Relaxed structures: PbSnCSe

In PbSnCSe, every Se atom was replaced by S or Te. Each began in the structure of PbSnCSe, and the atoms and the lattice relaxed within its symmetry.

PbSnCTe (R3m), unstable to distortion according to a learned potential, relaxed in rev-vdW-DF2 (VASP):
{"group": "R3m", "cell": {"a": 3.518, "c": 28.001}, "sites": [["C", "3a", 0, 0, 0.1291], ["Pb", "3a", 0, 0, 0.0432], ["Sn", "3a", 0, 0, 0.487], ["Te", "3a", 0, 0, 0.5907]]}

PbSnCS (R3m), held on the lattice of PbSnCSe, relaxed in rev-vdW-DF2 (VASP):
{"group": "R3m", "cell": {"a": 3.7, "c": 26.205}, "sites": [["C", "3a", 0, 0, 0.147], ["Pb", "3a", 0, 0, 0.0035], ["S", "3a", 0, 0, 0.6086], ["Sn", "3a", 0, 0, 0.4909]]}
